Relaxed structures: BaTa2O6

In BaTa2O6, one Ta atom in 12 was replaced by Nb, Mo or W. All runs used one cell of 54 atoms, in which the atoms and the lattice relaxed.

Nb substituting for Ta in BaTa2O6 (C2/m), 1 in 12, relaxed in r2SCAN (second run):
54
Lattice="1.9512 5.8523 7.2926 1.9512 -5.8523 7.2926 9.9264 0 0.0423" pbc="T T T"
Ba 0.003 0 0.001
O 6.362 0 1.164
O 3.889 -1.955 2.47
O 8.838 0 2.475
O 3.889 1.955 2.47
Ta 2.069 -1.945 2.852
Ta 7.028 0 2.855
Ta 2.069 1.945 2.852
O 6.648 -1.95 3.229
O 1.693 0 3.199
O 6.648 1.95 3.229
O 10.199 -1.955 4.123
O 5.231 0 4.104
O 10.199 1.955 4.123
Ta 4.84 -1.95 4.459
Nb 9.794 0 4.502
Ta 4.84 1.95 4.459
O 3.023 -1.949 4.847
O 3.023 1.949 4.847
O 7.992 0 4.871
O 10.467 -3.898 6.183
O 5.493 -1.948 6.16
O 10.459 0 6.18
O 5.493 1.948 6.16
O 10.467 3.898 6.183
Ba 6.906 -3.897 7.312
Ba 1.972 -1.958 7.299
Ba 6.889 0 7.327
Ba 1.972 1.958 7.299
Ba 6.906 3.897 7.312
O 3.371 -3.9 8.442
O 3.38 0 8.442
O 3.371 3.9 8.442
O 8.327 -1.945 8.468
O 8.327 1.945 8.468
O 10.804 -1.947 9.778
O 5.843 0 9.764
O 10.804 1.947 9.778
Ta 4.024 0 10.147
Ta 8.988 -1.95 10.165
Ta 8.988 1.95 10.165
O 3.634 -1.95 10.499
O 8.6 0 10.528
O 3.634 1.95 10.499
O 7.186 -1.951 11.403
O 12.148 0 11.421
O 7.186 1.951 11.403
Ta 11.76 -1.952 11.777
Ta 6.794 0 11.757
Ta 11.76 1.952 11.777
O 4.977 0 12.141
O 9.942 -1.955 12.16
O 9.942 1.955 12.16
O 7.448 0 13.457

Mo substituting for Ta in BaTa2O6 (C2/m), 1 in 12, spin-polarized, relaxed in HSE06:
54
Lattice="1.9242 5.8693 7.2377 1.9242 -5.8693 7.2377 9.9509 0 -0.0011" pbc="T T T"
O 6.426 0 1.176
O 3.855 -1.95 2.439
O 3.855 1.95 2.439
O 8.898 0 2.451
Ta 2.04 -1.964 2.847
Ta 2.04 1.964 2.847
Ta 7.086 0 2.878
O 6.636 -1.963 3.178
O 1.652 0 3.196
O 6.636 1.963 3.178
O 10.18 -1.986 4.042
O 10.18 1.986 4.042
O 5.257 0 4.085
Ta 4.838 -1.959 4.399
Mo 9.885 0 4.379
Ta 4.838 1.959 4.399
O 3.022 -1.946 4.809
O 8.042 0 4.783
O 3.022 1.946 4.809
O 10.554 0 5.967
O 10.467 -3.894 6.098
O 5.491 -1.986 6.093
O 5.491 1.986 6.093
O 10.467 3.894 6.098
Ba 6.863 0 7.197
Ba 6.932 -3.927 7.259
Ba 1.987 -1.992 7.262
Ba 1.987 1.992 7.262
Ba 6.932 3.927 7.259
O 3.3 -3.932 8.394
O 8.282 -1.934 8.375
O 3.308 0 8.385
O 8.282 1.934 8.375
O 3.3 3.932 8.394
O 10.759 -1.939 9.663
O 5.787 0 9.664
O 10.759 1.939 9.663
Ta 8.947 -1.952 10.064
Ta 3.981 0 10.077
Ta 8.947 1.952 10.064
O 3.583 -1.954 10.413
O 8.553 0 10.421
O 3.583 1.954 10.413
O 7.145 -1.956 11.282
O 12.141 0 11.304
O 7.145 1.956 11.282
Ta 11.721 -1.956 11.645
Ta 6.766 0 11.642
Ta 11.721 1.956 11.645
O 9.91 -1.939 12.042
O 4.951 0 12.043
O 9.91 1.939 12.042
O 7.444 0 13.323
Ba 13.747 0 14.466

Mo substituting for Ta in BaTa2O6 (C2/m), 1 in 12, spin-polarized, relaxed in PBEsol:
54
Lattice="1.9148 5.8635 7.1933 1.9148 -5.8635 7.1933 9.8871 0 0.0029" pbc="T T T"
O 6.395 0 1.139
O 3.846 -1.948 2.413
O 8.863 0 2.436
O 3.846 1.948 2.413
Ta 2.025 -1.96 2.82
Ta 2.025 1.96 2.82
Ta 7.043 0 2.859
O 6.599 -1.962 3.146
O 6.599 1.962 3.146
O 1.661 0 3.171
O 10.106 -1.982 4.029
O 10.106 1.982 4.029
O 5.224 0 4.077
Ta 4.808 -1.96 4.38
Mo 9.83 0 4.364
Ta 4.808 1.96 4.38
O 2.987 -1.946 4.787
O 7.984 0 4.766
O 2.987 1.946 4.787
O 10.533 0 5.96
O 10.397 -3.881 6.097
O 5.458 -1.995 6.088
O 5.458 1.995 6.088
O 10.397 3.881 6.097
Ba 6.905 -3.923 7.22
Ba 1.986 -1.989 7.219
Ba 6.792 0 7.152
Ba 1.986 1.989 7.219
Ba 6.905 3.923 7.22
O 3.269 -3.939 8.315
O 8.223 -1.92 8.293
O 3.298 0 8.304
O 8.223 1.92 8.293
O 3.269 3.939 8.315
O 10.71 -1.937 9.597
O 5.773 0 9.6
O 10.71 1.937 9.597
Ta 8.89 -1.948 9.993
Ta 3.96 0 10.011
Ta 8.89 1.948 9.993
O 3.568 -1.952 10.341
O 3.568 1.952 10.341
O 8.511 0 10.356
O 7.094 -1.953 11.218
O 7.094 1.953 11.218
O 12.061 0 11.253
Ta 11.646 -1.954 11.587
Ta 6.73 0 11.585
Ta 11.646 1.954 11.587
O 9.83 -1.938 11.978
O 4.909 0 11.985
O 9.83 1.938 11.978
O 7.419 0 13.273
Ba 13.641 0 14.376

Mo substituting for Ta in BaTa2O6 (C2/m), 1 in 12, spin-polarized, relaxed in r2SCAN:
54
Lattice="1.9519 5.8694 7.2802 1.9519 -5.8694 7.2802 9.8844 0 0.0546" pbc="T T T"
O 6.428 0 1.2
O 3.866 -1.949 2.47
O 8.878 0 2.52
O 3.866 1.949 2.47
Ta 2.046 -1.962 2.856
Ta 7.06 0 2.921
Ta 2.046 1.962 2.856
O 6.619 -1.964 3.218
O 1.678 0 3.218
O 6.619 1.964 3.218
O 10.123 -1.988 4.122
O 5.236 0 4.144
O 10.123 1.988 4.122
Ta 4.824 -1.962 4.455
Mo 9.843 0 4.475
Ta 4.824 1.962 4.455
O 3.003 -1.949 4.84
O 3.003 1.949 4.84
O 7.99 0 4.851
O 10.529 0 6.074
O 10.396 -3.888 6.199
O 5.454 -1.996 6.166
O 5.454 1.996 6.166
O 10.396 3.888 6.199
Ba 6.94 -3.926 7.329
Ba 2.028 -1.992 7.304
Ba 6.823 0 7.269
Ba 2.028 1.992 7.304
Ba 6.94 3.926 7.329
O 3.344 -3.943 8.436
O 8.292 -1.923 8.442
O 3.376 0 8.424
O 8.292 1.923 8.442
O 3.344 3.943 8.436
O 5.831 0 9.747
O 10.764 -1.938 9.765
O 10.764 1.938 9.765
Ta 8.946 -1.949 10.142
Ta 4.018 0 10.135
Ta 8.946 1.949 10.142
O 3.628 -1.954 10.471
O 8.567 0 10.514
O 3.628 1.954 10.471
O 7.147 -1.955 11.374
O 12.113 0 11.43
O 7.147 1.955 11.374
Ta 6.784 0 11.749
Ta 11.7 -1.955 11.774
Ta 11.7 1.955 11.774
O 9.883 -1.94 12.144
O 4.963 0 12.127
O 9.883 1.94 12.144
O 7.456 0 13.438
Ba 13.712 0 14.606

W substituting for Ta in BaTa2O6 (C2/m), 1 in 12, spin-polarized, relaxed in HSE06:
54
Lattice="1.919 5.87 7.2332 1.919 -5.87 7.2332 9.9624 0 -0.0114" pbc="T T T"
O 6.456 0 1.179
O 3.857 -1.956 2.426
O 3.857 1.956 2.426
O 8.918 0 2.464
Ta 2.047 -1.973 2.837
Ta 2.047 1.973 2.837
Ta 7.089 0 2.896
O 6.635 -1.965 3.173
O 1.657 0 3.195
O 6.635 1.965 3.173
O 10.188 -1.984 4.024
O 10.188 1.984 4.024
O 5.255 0 4.076
Ta 4.841 -1.962 4.395
W 9.904 0 4.35
Ta 4.841 1.962 4.395
O 3.024 -1.948 4.8
O 8.028 0 4.775
O 3.024 1.948 4.8
O 10.545 0 5.983
O 10.472 -3.894 6.08
O 5.497 -1.99 6.085
O 5.497 1.99 6.085
O 10.472 3.894 6.08
Ba 6.88 0 7.178
Ba 6.948 -3.932 7.251
Ba 1.963 -1.982 7.25
Ba 1.963 1.982 7.25
Ba 6.948 3.932 7.251
O 3.287 -3.934 8.388
O 8.281 -1.937 8.365
O 3.299 0 8.379
O 8.281 1.937 8.365
O 3.287 3.934 8.388
O 10.756 -1.942 9.649
O 10.756 1.942 9.649
O 5.781 0 9.654
Ta 8.944 -1.951 10.054
Ta 3.976 0 10.067
Ta 8.944 1.951 10.054
O 3.576 -1.954 10.405
O 8.549 0 10.408
O 3.576 1.954 10.405
O 7.141 -1.955 11.27
O 12.143 0 11.284
O 7.141 1.955 11.27
Ta 11.721 -1.954 11.624
Ta 6.76 0 11.633
Ta 11.721 1.954 11.624
O 9.912 -1.936 12.027
O 4.947 0 12.038
O 9.912 1.936 12.027
O 7.448 0 13.31
Ba 13.736 0 14.448

W substituting for Ta in BaTa2O6 (C2/m), 1 in 12, spin-polarized, relaxed in PBEsol:
54
Lattice="1.9108 5.864 7.1914 1.9108 -5.864 7.1914 9.8933 0 -0.0043" pbc="T T T"
O 6.422 0 1.14
O 3.849 -1.955 2.404
O 8.878 0 2.448
O 3.849 1.955 2.404
Ta 2.032 -1.967 2.812
Ta 2.032 1.967 2.812
Ta 7.044 0 2.875
O 6.596 -1.965 3.144
O 6.596 1.965 3.144
O 1.667 0 3.172
O 10.106 -1.975 4.014
O 10.106 1.975 4.014
O 5.223 0 4.072
W 9.848 0 4.343
Ta 4.811 -1.962 4.38
Ta 4.811 1.962 4.38
O 2.988 -1.944 4.781
O 7.98 0 4.761
O 2.988 1.944 4.781
O 10.503 0 5.986
O 10.398 -3.876 6.085
O 5.463 -1.999 6.084
O 5.463 1.999 6.084
O 10.398 3.876 6.085
Ba 6.808 0 7.14
Ba 6.92 -3.928 7.215
Ba 1.967 -1.981 7.213
Ba 1.967 1.981 7.213
Ba 6.92 3.928 7.215
O 3.258 -3.943 8.312
O 8.222 -1.922 8.285
O 3.288 0 8.302
O 8.222 1.922 8.285
O 3.258 3.943 8.312
O 10.706 -1.941 9.589
O 5.767 0 9.595
O 10.706 1.941 9.589
Ta 8.886 -1.947 9.986
Ta 3.956 0 10.007
Ta 8.886 1.947 9.986
O 3.562 -1.953 10.337
O 8.506 0 10.349
O 3.562 1.953 10.337
O 7.088 -1.952 11.212
O 12.058 0 11.241
O 7.088 1.952 11.212
Ta 11.644 -1.953 11.572
Ta 6.725 0 11.582
Ta 11.644 1.953 11.572
O 9.829 -1.936 11.968
O 4.904 0 11.983
O 9.829 1.936 11.968
O 7.421 0 13.266
Ba 13.621 0 14.366

W substituting for Ta in BaTa2O6 (C2/m), 1 in 12, spin-polarized, relaxed in r2SCAN:
54
Lattice="1.9472 5.8683 7.2767 1.9472 -5.8683 7.2767 9.8939 0 0.0455" pbc="T T T"
O 6.462 0 1.202
O 3.869 -1.952 2.459
O 8.898 0 2.535
O 3.869 1.952 2.459
Ta 2.053 -1.968 2.846
Ta 2.053 1.968 2.846
Ta 7.065 0 2.939
O 6.618 -1.966 3.215
O 1.681 0 3.221
O 6.618 1.966 3.215
O 10.129 -1.981 4.104
O 5.235 0 4.135
O 10.129 1.981 4.104
W 9.861 0 4.45
Ta 4.827 -1.964 4.453
Ta 4.827 1.964 4.453
O 3.005 -1.948 4.833
O 7.982 0 4.845
O 3.005 1.948 4.833
O 10.496 0 6.095
O 10.398 -3.883 6.184
O 5.461 -1.999 6.16
O 5.461 1.999 6.16
O 10.398 3.883 6.184
Ba 6.957 -3.931 7.322
Ba 2.004 -1.983 7.294
Ba 6.845 0 7.253
Ba 2.004 1.983 7.294
Ba 6.957 3.931 7.322
O 3.331 -3.944 8.43
O 8.293 -1.927 8.432
O 3.363 0 8.421
O 8.293 1.927 8.432
O 3.331 3.944 8.43
O 5.824 0 9.738
O 10.762 -1.941 9.753
O 10.762 1.941 9.753
Ta 8.943 -1.948 10.133
Ta 4.013 0 10.127
Ta 8.943 1.948 10.133
O 3.621 -1.955 10.465
O 8.563 0 10.502
O 3.621 1.955 10.465
O 7.143 -1.954 11.364
O 12.113 0 11.414
O 7.143 1.954 11.364
Ta 6.777 0 11.742
Ta 11.699 -1.955 11.754
Ta 11.699 1.955 11.754
O 9.884 -1.938 12.131
O 4.957 0 12.123
O 9.884 1.938 12.131
O 7.459 0 13.426
Ba 13.692 0 14.593
